Trigonal Zr3Ta3C4 from first principles

This crystal was modelled from Hf3Ti3C4 (P3m1; itself made from Ti3C2 by substitution) by replacing Hf by Zr, then replacing Ti by Ta.

VASP relaxed the cell in PBEsol, with PBE PAW potentials (C, Zr_sv, Ta_pv), a 520 eV cutoff, Gaussian smearing of 0.1 eV. A copy was also relaxed with the machine-learned potential PET-OMat-S.

Computing times, on virtual CPUs of a shared server
Method | k-points | One run
PBEsol (VASP) | 11×11×2 | not given
r2SCAN (GPAW) | 11×11×2 | 2.8 min on 8 CPUs
PET-OMat-S | n/a | under 1 s on 1 CPU
One run is the wall time to compute the 10-atom cell from scratch, at fixed geometry with those k-points, plus any analysis of its bands, orbitals and charges, which differs between methods.

A machine-learned potential finds that this structure, once disturbed, distorts and gains at least 116 meV per atom. The density of states is a broadened average over interpolated bands, and can be 20% or more from the value at the Fermi level itself. The formation energy's elemental references include diamond-cubic C.

The crystal is trigonal (P3m1). Its primitive cell in fractional coordinates:
a, b, c = 3.198, 3.198, 15.945 Å; α, β, γ = 90°, 90°, 120°
C 0.6667 0.3333 0.9117
C 0.3333 0.6667 0.421
C 0.6667 0.3333 0.5833
C 0.3333 0.6667 0.0926
Ta 0.6667 0.3333 0.1602
Ta 0.3333 0.6667 0.652
Ta 0 0 0.5004
Zr 0.3333 0.6667 0.8357
Zr 0.6667 0.3333 0.3424
Zr 0 0 0.0007

Property | Method and value
Formation energy (eV/atom) | PBEsol gives −0.553, PET-OMat-S gives −0.572
Volume per atom (Å³) | PBEsol gives 14.12, PET-OMat-S gives 14.62
Density of states at E_F (states/eV per atom) | PBEsol gives 0.62

It has no band gap in PBEsol, and the states at the Fermi level are mainly Ta d and Zr d. With 14×14×3 k-points in place of 11×11×2, PBEsol gives a density of states at E_F of 0.57 states/eV per atom.

At 0 K, PET-OMat-S finds it unstable, with imaginary vibration at the zone centre (down to 46i cm⁻¹).